In5GaSb6 (Pm)

In5GaSb6 was derived from In5GaAs6 (Pm; itself made from InAs by substitution) by replacing As by Sb.

Method
Structure relaxed by PBE in the program Quantum ESPRESSO. Relaxed separately: the machine-learned potential PET-OMat-S.

Computing times, on virtual CPUs of a shared server
Method | k-points | One run
PBE (Quantum ESPRESSO) | 3×6×2 | 5.2 min on 8 CPUs
PET-OMat-S | n/a | under 1 s on 1 CPU
One run is the wall time to compute the 12-atom cell from scratch, at fixed geometry with those k-points, plus any analysis of its bands, orbitals and charges, which differs between methods.

Structure
The crystal is monoclinic (Pm). Its primitive cell in extended XYZ format, in Å:
12
Lattice="-0.0045 8.036 0 0 0 4.639 11.3642 0.0062 0" pbc="T T T"
Ga 6.629 2.685 0
Sb 11.324 0.016 0
Sb 0.047 4.001 2.32
Sb 7.542 5.259 0
Sb 3.779 6.707 2.32
Sb 7.481 1.441 2.32
Sb 3.922 2.675 0
In 10.345 1.365 2.32
In 10.411 5.34 0
In 6.632 6.704 2.32
In 2.828 0.027 0
In 2.905 4.001 2.32

In has 4 Sb at 2.84 to 2.90 Å; Ga has 4 Sb at 2.71 to 2.77 Å.

Properties
Method | Formation energy (eV/atom) | Volume per atom (Å³) | Bulk modulus (GPa)
PBE | −0.121 | 35.30 | n/a
PET-OMat-S | −0.110 | 35.45 | 40

It has no band gap in PBE. mBJ in the program VASP has no result, as it failed a test of convergence.

Stability
At 0 K, PET-OMat-S finds no imaginary vibration in a supercell of 48 atoms.